Computed properties of SrYIr4C4 (F222)

The starting structure is that of YIr2B2 (Fddd), with B replaced by C and half of the Y replaced by Sr in one ordered arrangement.

Method
VASP relaxed the cell in PBEsol, with PBE PAW potentials (C, Sr_sv, Y_sv, Ir), a 520 eV cutoff, Gaussian smearing of 0.1 eV. A copy was also relaxed with the machine-learned potential PET-MAD-S 1.6.

Computing times, on virtual CPUs of a shared server
Method | k-points | One run
PBEsol (VASP) | 7×7×7 | 2.6 min on 4 CPUs
PET-MAD-S 1.6 | n/a | under 1 s on 1 CPU
One run is the wall time to compute the 10-atom cell from scratch, at fixed geometry with those k-points, plus any analysis of its bands, orbitals and charges, which differs between methods.

A machine-learned potential finds that this structure, once disturbed, distorts and gains at least 58 meV per atom. The density of states is a broadened average over interpolated bands, and can be 20% or more from the value at the Fermi level itself. The formation energy's elemental references include diamond-cubic C.

Structure
data_SrYIr4C4
_symmetry_space_group_name_H-M 'F222'
_symmetry_Int_Tables_number 22
_cell_length_a 6.399
_cell_length_b 9.323
_cell_length_c 9.436
_cell_angle_alpha 90
_cell_angle_beta 90
_cell_angle_gamma 90
loop_
_atom_site_label
_atom_site_fract_x
_atom_site_fract_y
_atom_site_fract_z
C1 0.25 0.25 0.0676
C2 0 0 0.3181
Sr1 0 0 0
Y1 0.25 0.25 0.75
Ir1 0.25 0.1059 0.25
Ir2 0 0.3539 0

Stability
At 0 K, PET-MAD-S 1.6 finds it unstable, with imaginary vibration at the zone centre (down to 89i cm⁻¹). In PBEsol it is unstable against its elements.

Properties
Method | Formation energy (eV/atom) | Volume per atom (Å³) | Density of states at E_F (states/eV per atom)
PBEsol | 0.114 | 14.07 | 0.44
PET-MAD-S 1.6 | 0.074 | 14.37 | n/a

It has no band gap in PBEsol.